Relaxed structures: YAlO3

In YAlO3, one Al atom in 8 was replaced by B or Hg. All runs used one cell of 40 atoms, in which the atoms and the lattice relaxed.

B substituting for Al in YAlO3 (Pnma), 1 in 8, relaxed in HSE06:
40
Lattice="-5.4232 -0.0353 -5.1371 5.4134 0.0442 -5.1282 -0.0602 -7.3577 -5.126" pbc="T T T"
O -1.143 -7.148 -13.998
Y 0.356 -5.586 -13.09
O -0.155 -5.524 -10.796
Al -0.001 -7.304 -10.28
Y -2.402 -5.533 -10.261
Al -0.023 -3.753 -10.288
Y 2.995 -5.388 -10.164
O -0.037 -1.691 -9.815
O 1.617 -7.016 -9.324
O -3.676 -6.994 -9.205
O -3.826 -4.025 -9.202
O 1.563 -3.856 -9.236
O -1.068 -7.039 -8.684
O -1.09 -4.049 -8.728
O 4.299 -3.94 -8.703
O -2.536 -1.875 -8.235
O 2.879 -1.771 -8.084
Al -2.729 -7.351 -7.726
Al -2.72 -3.682 -7.688
Al 2.707 -3.623 -7.721
Y 0.285 -5.573 -7.606
Y -0.355 -1.887 -7.524
O 2.58 -5.5 -7.366
O -2.84 -5.533 -7.195
O 1.127 -0.339 -6.705
O -4.332 -3.314 -6.629
O 1.103 -3.347 -6.642
O -1.666 -3.247 -6.162
O -1.579 -0.316 -6.233
O 3.791 -3.329 -6.147
O 3.879 -0.36 -6
O -0.226 -5.38 -5.528
Y 2.275 -1.915 -5.247
Y -3.16 -1.665 -5.214
Al -0.08 -3.646 -5.116
B 4.64 -0.512 -4.863
O 0.108 -1.82 -4.73
Al 2.673 -0.023 -2.635
Y -0.278 -1.825 -2.509
O 1.186 -0.351 -1.677

B substituting for Al in YAlO3 (Pnma), 1 in 8, relaxed in PBEsol:
40
Lattice="-5.4182 -0.0367 -5.1271 5.4091 0.0462 -5.119 -0.0623 -7.3556 -5.116" pbc="T T T"
O -1.138 -7.138 -13.963
Y 0.354 -5.582 -13.064
O -0.164 -5.523 -10.787
Al -0.009 -7.302 -10.26
Al -0.026 -3.747 -10.269
Y -2.408 -5.532 -10.239
Y 2.997 -5.388 -10.142
O -0.03 -1.697 -9.798
O 1.615 -7.008 -9.309
O -3.684 -6.994 -9.192
O -3.824 -4.027 -9.192
O 1.562 -3.859 -9.218
O -1.071 -7.033 -8.667
O -1.088 -4.051 -8.708
O 4.298 -3.945 -8.683
O -2.533 -1.871 -8.223
O 2.875 -1.771 -8.081
Al -2.726 -7.35 -7.706
Al -2.716 -3.682 -7.673
Al 2.705 -3.621 -7.704
Y 0.286 -5.569 -7.598
Y -0.353 -1.885 -7.51
O 2.577 -5.5 -7.343
O -2.844 -5.532 -7.178
O 1.126 -0.342 -6.693
O -4.325 -3.311 -6.621
O 1.101 -3.347 -6.631
O -1.58 -0.321 -6.218
O 3.785 -3.314 -6.133
O -1.665 -3.243 -6.144
O 3.874 -0.353 -6
O -0.22 -5.396 -5.523
Y 2.273 -1.907 -5.237
Y -3.158 -1.67 -5.206
Al -0.077 -3.649 -5.106
B 4.647 -0.502 -4.859
O 0.107 -1.818 -4.711
Al 2.671 -0.02 -2.627
Y -0.281 -1.825 -2.501
O 1.174 -0.351 -1.665

B substituting for Al in YAlO3 (Pnma), 1 in 8, relaxed in r2SCAN:
40
Lattice="-5.421 -0.0362 -5.1485 5.4103 0.0454 -5.1386 -0.062 -7.3742 -5.1367" pbc="T T T"
O -1.147 -7.166 -14.029
Y 0.342 -5.596 -13.112
O -0.153 -5.538 -10.81
Al -0.006 -7.322 -10.301
Y -2.417 -5.546 -10.285
Al -0.027 -3.762 -10.31
Y 2.986 -5.402 -10.188
O -0.04 -1.7 -9.848
O 1.609 -7.037 -9.339
O -3.685 -7.015 -9.219
O -3.831 -4.028 -9.218
O 1.554 -3.86 -9.249
O -1.096 -4.053 -8.752
O -1.076 -7.06 -8.708
O 4.29 -3.941 -8.725
O -2.543 -1.878 -8.243
O 2.871 -1.775 -8.096
Al -2.73 -7.369 -7.74
Al -2.718 -3.69 -7.704
Al 2.705 -3.63 -7.736
Y 0.276 -5.584 -7.623
Y -0.344 -1.891 -7.546
O 2.585 -5.513 -7.39
O -2.834 -5.546 -7.219
O 1.107 -3.362 -6.651
O 1.131 -0.334 -6.714
O -4.325 -3.33 -6.64
O -1.574 -0.313 -6.251
O -1.66 -3.261 -6.178
O 3.792 -3.337 -6.164
O 3.879 -0.348 -6.022
O -0.218 -5.396 -5.534
Y 2.28 -1.917 -5.254
Y -3.151 -1.673 -5.224
Al -0.08 -3.655 -5.125
B 4.641 -0.509 -4.88
O 0.104 -1.823 -4.744
Al 2.673 -0.021 -2.639
Y -0.271 -1.83 -2.514
O 1.186 -0.345 -1.672

Hg substituting for Al in YAlO3 (Pnma), 1 in 8, spin-polarized, relaxed in HSE06:
{"group": "P-1", "cell": {"a": 7.516, "b": 7.636, "c": 9.064, "alpha": 113.58, "beta": 113.11, "gamma": 92.88}, "sites": [["Al", "1c", 0, 0.5, 0], ["Al", "1d", 0.5, 0, 0], ["Al", "1e", 0.5, 0.5, 0], ["Al", "2i", 0.2486, 0.7519, 0.502], ["Al", "2i", 0.2531, 0.2519, 0.504], ["Hg", "1a", 0, 0, 0], ["O", "2i", 0.0259, 0.2316, 0.5521], ["O", "2i", 0.0306, 0.6912, 0.941], ["O", "2i", 0.0986, 0.0551, 0.2717], ["O", "2i", 0.1814, 0.4763, 0.4546], ["O", "2i", 0.1886, 0.6647, 0.2563], ["O", "2i", 0.2341, 0.4218, 0.9594], ["O", "2i", 0.3044, 0.0898, 0.0664], ["O", "2i", 0.3074, 0.8459, 0.75], ["O", "2i", 0.3244, 0.0253, 0.5543], ["O", "2i", 0.4056, 0.4274, 0.75], ["O", "2i", 0.4692, 0.7715, 0.0442], ["O", "2i", 0.4762, 0.2756, 0.4545], ["Y", "2i", 0.1514, 0.5823, 0.747], ["Y", "2i", 0.1722, 0.1102, 0.7501], ["Y", "2i", 0.3386, 0.4118, 0.2559], ["Y", "2i", 0.3538, 0.9093, 0.252]]}

Hg substituting for Al in YAlO3 (Pnma), 1 in 8, spin-polarized, relaxed in PBEsol:
{"group": "P-1", "cell": {"a": 7.512, "b": 7.621, "c": 9.074, "alpha": 113.47, "beta": 113.1, "gamma": 92.93}, "sites": [["Al", "1c", 0, 0.5, 0], ["Al", "1d", 0.5, 0, 0], ["Al", "1e", 0.5, 0.5, 0], ["Al", "2i", 0.2484, 0.7517, 0.5017], ["Al", "2i", 0.2535, 0.2521, 0.5046], ["Hg", "1a", 0, 0, 0], ["O", "2i", 0.0261, 0.2321, 0.5535], ["O", "2i", 0.0297, 0.6919, 0.9394], ["O", "2i", 0.0992, 0.0537, 0.2744], ["O", "2i", 0.1806, 0.4759, 0.4541], ["O", "2i", 0.1888, 0.665, 0.2555], ["O", "2i", 0.2327, 0.4216, 0.9586], ["O", "2i", 0.3062, 0.8455, 0.7501], ["O", "2i", 0.3074, 0.0918, 0.0695], ["O", "2i", 0.3252, 0.0259, 0.5555], ["O", "2i", 0.4065, 0.4283, 0.7503], ["O", "2i", 0.4691, 0.7713, 0.0445], ["O", "2i", 0.4769, 0.2762, 0.4545], ["Y", "2i", 0.1513, 0.5819, 0.7468], ["Y", "2i", 0.1722, 0.1106, 0.7504], ["Y", "2i", 0.3378, 0.4115, 0.2563], ["Y", "2i", 0.3538, 0.9108, 0.2519]]}

Hg substituting for Al in YAlO3 (Pnma), 1 in 8, spin-polarized, relaxed in r2SCAN:
{"group": "P-1", "cell": {"a": 7.53, "b": 7.641, "c": 9.09, "alpha": 113.56, "beta": 113.16, "gamma": 92.77}, "sites": [["Al", "1c", 0, 0.5, 0], ["Al", "1d", 0.5, 0, 0], ["Al", "1e", 0.5, 0.5, 0], ["Al", "2i", 0.2484, 0.7519, 0.5018], ["Al", "2i", 0.2536, 0.2521, 0.5047], ["Hg", "1a", 0, 0, 0], ["O", "2i", 0.0255, 0.2322, 0.552], ["O", "2i", 0.0304, 0.6918, 0.9415], ["O", "2i", 0.0996, 0.0563, 0.2738], ["O", "2i", 0.1825, 0.4765, 0.4552], ["O", "2i", 0.187, 0.6645, 0.256], ["O", "2i", 0.234, 0.4228, 0.9599], ["O", "2i", 0.3063, 0.09, 0.0668], ["O", "2i", 0.308, 0.8461, 0.7499], ["O", "2i", 0.3236, 0.0252, 0.5543], ["O", "2i", 0.4056, 0.4265, 0.7502], ["O", "2i", 0.4691, 0.7708, 0.0434], ["O", "2i", 0.477, 0.2752, 0.4553], ["Y", "2i", 0.151, 0.5831, 0.747], ["Y", "2i", 0.1712, 0.1107, 0.7504], ["Y", "2i", 0.3392, 0.4112, 0.2561], ["Y", "2i", 0.3539, 0.9088, 0.2518]]}
